Cubic Cu2AuAl from first principles

This crystal was modelled from Cu2NiSn (Fm-3m; itself made from Cu3Sn by substitution) by replacing Sn by Al, then replacing Ni by Au.

GPAW relaxed the cell in PBEsol, with GPAW's PBE PAW data sets, plane waves to 650 eV, Gaussian smearing of 0.1 eV. A copy was also relaxed with the machine-learned potential MACE-MPA-0 and PBE (Quantum ESPRESSO).

Computing times, on virtual CPUs of a shared Intel Xeon (Granite Rapids) server
Method | k-points | One run
PBEsol (GPAW) | 11×11×11 | 1.8 min on 1 CPU
PBE (Quantum ESPRESSO) | 11×11×11 | not given
r2SCAN (VASP) | 11×11×11 | not given
MACE-MPA-0 | n/a | under 1 s on 1 CPU
One run is the wall time to compute the 4-atom cell from scratch, at fixed geometry with those k-points, plus any analysis of its bands, orbitals and charges, which differs between methods.

A machine-learned potential finds that this structure, once disturbed, distorts and gains at least 34 meV per atom. The density of states is a broadened average over interpolated bands, and can be 20% or more from the value at the Fermi level itself. The Fermi velocity is from interpolated bands, which at times puts it 10 to 20% too low.

The crystal is cubic (Fm-3m). Its primitive cell in extended XYZ format, in Å:
4
Lattice="0 3.0125 3.0125 3.0125 0 3.0125 3.0125 3.0125 0" pbc="T T T"
Au 3.013 3.013 3.013
Cu 4.519 4.519 4.519
Cu 1.506 1.506 1.506
Al 0 0 0

Formation energy (eV/atom): PBEsol gives −0.196, MACE-MPA-0 gives −0.174
Volume per atom (Å³): PBEsol gives 13.67, MACE-MPA-0 gives 14.12, PBE gives 14.14
Density of states at E_F (states/eV per atom): PBEsol gives 0.26, PBE gives 0.27
Highest phonon at Γ (cm⁻¹): MACE-MPA-0 gives 231
Mean Fermi velocity (10⁵ m/s): PBEsol gives 12.4, PBE gives 12.3

It has no band gap in PBEsol.

At 0 K, PBEsol in our DFT code finds it unstable against strain, though local-orbital PBEsol in the program SIESTA finds no imaginary vibration at the zone centre.